Relaxed structures: Y2ZnSn

Films of Y2ZnSn with (010) faces were cut to different thicknesses. Each has the bulk's composition, and bare surfaces. Indices refer to the conventional cell of the ordered crystal (P21/m). The in-plane lattice was held at the bulk's, and all atoms relaxed.

Y2ZnSn (P21/m), relaxed in PBEsol:
{"group": "P2_1/m", "cell": {"a": 5.968, "b": 4.21, "c": 8.43, "beta": 110.19}, "sites": [["Sn", "2e", 0.3701, 0.25, 0.7116], ["Y", "2e", 0.2015, 0.75, 0.421], ["Y", "2e", 0.2727, 0.25, 0.0642], ["Zn", "2e", 0.1352, 0.75, 0.7915]]}

Y2ZnSn (P21/m), relaxed in r2SCAN+D3(BJ)-ATM:
{"group": "P2_1/m", "cell": {"a": 5.979, "b": 4.213, "c": 8.558, "beta": 108.85}, "sites": [["Sn", "2e", 0.3703, 0.25, 0.7125], ["Y", "2e", 0.1996, 0.75, 0.4248], ["Y", "2e", 0.2769, 0.25, 0.0648], ["Zn", "2e", 0.1316, 0.75, 0.7909]]}

The (010) surface of Y2ZnSn (P21/m), 4.2 Å film, relaxed in r2SCAN:
8
Lattice="8.5993 0.1352 0 -2.011 5.6517 0 0 0 15.1052" pbc="T T F"
Sn 1.24 3.626 6.486
Zn 6.578 0.774 6.61
Y 3.214 1.175 6.596
Y 6.59 4.207 6.661
Y -0.002 1.58 8.444
Y 3.375 4.612 8.509
Zn 0.01 5.013 8.495
Sn 5.348 2.161 8.619

The (010) surface of Y2ZnSn (P21/m), 4.2 Å film, relaxed in PBEsol:
8
Lattice="8.4301 -0.0002 0 -2.0596 5.6012 0 0 0 15.1052" pbc="T T F"
Sn 1.146 3.558 6.43
Zn 6.419 0.675 6.582
Y 3.117 1.142 6.6
Y 6.374 4.053 6.658
Y -0.004 1.548 8.447
Y 3.253 4.459 8.505
Zn -0.048 4.926 8.523
Sn 5.224 2.043 8.675

The (010) surface of Y2ZnSn (P21/m), 4.2 Å film, relaxed in r2SCAN+D3(BJ)-ATM:
8
Lattice="8.5569 0.1191 0 -2.0113 5.6316 0 0 0 15.1052" pbc="T T F"
Sn 1.225 3.59 6.448
Zn 6.53 0.769 6.621
Y 3.219 1.165 6.583
Y 6.542 4.172 6.651
Y 0.004 1.578 8.454
Y 3.326 4.586 8.522
Zn 0.015 4.982 8.485
Sn 5.32 2.161 8.657

The (010) surface of Y2ZnSn (P21/m), 6.3 Å film, relaxed in r2SCAN:
12
Lattice="8.5993 0.1352 0 -2.011 5.6517 0 0 0 17.2104" pbc="T T F"
Sn 1.166 3.653 6.309
Y 3.188 1.146 6.59
Zn 6.558 0.799 6.656
Y 6.665 4.255 6.707
Y 0.086 1.655 8.605
Sn 5.294 2.229 8.605
Y 3.238 4.541 8.605
Zn 0.127 4.92 8.605
Y 6.665 4.255 10.504
Zn 6.558 0.799 10.555
Y 3.188 1.146 10.621
Sn 1.166 3.653 10.902

The (010) surface of Y2ZnSn (P21/m), 6.3 Å film, relaxed in PBEsol:
12
Lattice="8.4301 -0.0002 0 -2.0596 5.6012 0 0 0 17.2104" pbc="T T F"
Sn 1.087 3.559 6.32
Zn 6.422 0.721 6.608
Y 3.084 1.082 6.577
Y 6.455 4.108 6.7
Y 0.07 1.577 8.605
Sn 5.157 2.107 8.605
Y 3.142 4.428 8.605
Zn 0.071 4.839 8.605
Y 6.455 4.108 10.511
Zn 6.422 0.721 10.603
Y 3.084 1.082 10.633
Sn 1.087 3.559 10.89

The (010) surface of Y2ZnSn (P21/m), 6.3 Å film, relaxed in r2SCAN+D3(BJ)-ATM:
12
Lattice="8.5569 0.1191 0 -2.0113 5.6316 0 0 0 17.2104" pbc="T T F"
Sn 1.155 3.632 6.309
Zn 6.524 0.79 6.65
Y 3.171 1.137 6.58
Y 6.621 4.224 6.702
Y 0.086 1.642 8.605
Sn 5.262 2.208 8.605
Y 3.217 4.517 8.605
Zn 0.117 4.902 8.605
Y 6.621 4.224 10.508
Zn 6.524 0.79 10.561
Y 3.171 1.137 10.63
Sn 1.155 3.632 10.902

The (010) surface of Y2ZnSn (P21/m), 8.4 Å film, relaxed in r2SCAN:
16
Lattice="8.5993 0.1352 0 -2.011 5.6517 0 0 0 19.3156" pbc="T T F"
Sn 1.227 3.66 6.412
Zn 6.762 0.67 6.735
Y 3.055 1.125 6.669
Y 6.772 4.199 6.67
Sn 5.332 2.181 8.461
Y 3.287 4.544 8.657
Zn 0.102 4.907 8.677
Y 0.072 1.613 8.76
Zn 6.486 0.88 10.639
Y 6.516 4.174 10.556
Y 3.301 1.243 10.659
Sn 1.256 3.606 10.854
Y -0.184 1.587 12.646
Y 3.533 4.662 12.647
Zn -0.173 5.117 12.58
Sn 5.362 2.127 12.904

The (010) surface of Y2ZnSn (P21/m), 8.4 Å film, relaxed in PBEsol:
16
Lattice="8.4301 -0.0002 0 -2.0596 5.6012 0 0 0 19.3156" pbc="T T F"
Sn 1.123 3.569 6.397
Zn 6.559 0.609 6.673
Y 2.981 1.073 6.655
Y 6.526 4.08 6.671
Sn 5.189 2.083 8.508
Y 3.177 4.434 8.633
Y 0.035 1.56 8.724
Zn 0.036 4.822 8.663
Y 6.336 4.041 10.592
Zn 6.334 0.779 10.652
Y 3.194 1.167 10.682
Sn 1.182 3.518 10.808
Y -0.156 1.521 12.644
Zn -0.188 4.992 12.642
Y 3.389 4.528 12.66
Sn 5.248 2.032 12.918

The (010) surface of Y2ZnSn (P21/m), 8.4 Å film, relaxed in r2SCAN+D3(BJ)-ATM:
16
Lattice="8.5569 0.1191 0 -2.0113 5.6316 0 0 0 19.3156" pbc="T T F"
Sn 1.214 3.635 6.406
Zn 6.712 0.664 6.724
Y 3.051 1.116 6.661
Y 6.719 4.173 6.664
Sn 5.305 2.165 8.476
Y 3.267 4.52 8.655
Zn 0.094 4.886 8.669
Y 0.068 1.598 8.752
Zn 6.451 0.865 10.647
Y 6.478 4.152 10.564
Y 3.278 1.23 10.661
Sn 1.24 3.586 10.84
Zn -0.167 5.086 12.592
Y -0.173 1.578 12.652
Y 3.495 4.634 12.655
Sn 5.332 2.116 12.909
